Relaxed structures: SnSi4C5

In SnSi4C5, every Sn atom was replaced by Ti or Ge. Each began in the structure of SnSi4C5, and the atoms and the lattice relaxed within its symmetry.

SnSi4C5 (I-4m2), relaxed in PBE (VASP):
{"group": "I-4m2", "cell": {"a": 3.187, "c": 22.702}, "sites": [["C", "2a", 0, 0, 0], ["C", "4e", 0, 0, 0.1874], ["C", "4e", 0, 0, 0.4055], ["Si", "4f", 0, 0.5, 0.1419], ["Si", "4f", 0, 0.5, 0.5473], ["Sn", "2d", 0, 0.5, 0.75]]}

SnSi4C5 (I-4m2), relaxed in vdW-DF-C09 (SIESTA):
{"group": "I-4m2", "cell": {"a": 3.193, "c": 22.717}, "sites": [["C", "2a", 0, 0, 0], ["C", "4e", 0, 0, 0.1877], ["C", "4e", 0, 0, 0.4054], ["Si", "4f", 0, 0.5, 0.142], ["Si", "4f", 0, 0.5, 0.5473], ["Sn", "2d", 0, 0.5, 0.75]]}

TiSi4C5 (I-4m2), relaxed in PBE (VASP):
{"group": "I-4m2", "cell": {"a": 3.135, "c": 22.46}, "sites": [["C", "2a", 0, 0, 0], ["C", "4e", 0, 0, 0.193], ["C", "4e", 0, 0, 0.4034], ["Si", "4f", 0, 0.5, 0.1456], ["Si", "4f", 0, 0.5, 0.5483], ["Ti", "2d", 0, 0.5, 0.75]]}

TiSi4C5 (I-4m2), relaxed in vdW-DF-C09 (SIESTA):
{"group": "I-4m2", "cell": {"a": 3.138, "c": 22.477}, "sites": [["C", "2a", 0, 0, 0], ["C", "4e", 0, 0, 0.1938], ["C", "4e", 0, 0, 0.4032], ["Si", "4f", 0, 0.5, 0.146], ["Si", "4f", 0, 0.5, 0.5484], ["Ti", "2d", 0, 0.5, 0.75]]}

GeSi4C5 (I-4m2), relaxed in PBE (VASP):
{"group": "I-4m2", "cell": {"a": 3.129, "c": 22.108}, "sites": [["C", "2a", 0, 0, 0], ["C", "4e", 0, 0, 0.1959], ["C", "4e", 0, 0, 0.4016], ["Ge", "2d", 0, 0.5, 0.75], ["Si", "4f", 0, 0.5, 0.1475], ["Si", "4f", 0, 0.5, 0.5492]]}

GeSi4C5 (I-4m2), relaxed in vdW-DF-C09 (SIESTA):
{"group": "I-4m2", "cell": {"a": 3.134, "c": 22.134}, "sites": [["C", "2a", 0, 0, 0], ["C", "4e", 0, 0, 0.1961], ["C", "4e", 0, 0, 0.4015], ["Ge", "2d", 0, 0.5, 0.75], ["Si", "4f", 0, 0.5, 0.1476], ["Si", "4f", 0, 0.5, 0.5492]]}

GeSi4C5 (I-4m2), held on the lattice of SnSi4C5, relaxed in PBE (VASP):
{"group": "I-4m2", "cell": {"a": 3.187, "c": 22.702}, "sites": [["C", "2a", 0, 0, 0], ["C", "4e", 0, 0, 0.1959], ["C", "4e", 0, 0, 0.4016], ["Ge", "2d", 0, 0.5, 0.75], ["Si", "4f", 0, 0.5, 0.1476], ["Si", "4f", 0, 0.5, 0.5492]]}

GeSi4C5 (I-4m2), held on the lattice of SnSi4C5, relaxed in vdW-DF-C09 (SIESTA):
{"group": "I-4m2", "cell": {"a": 3.193, "c": 22.717}, "sites": [["C", "2a", 0, 0, 0], ["C", "4e", 0, 0, 0.196], ["C", "4e", 0, 0, 0.4015], ["Ge", "2d", 0, 0.5, 0.75], ["Si", "4f", 0, 0.5, 0.1477], ["Si", "4f", 0, 0.5, 0.5492]]}
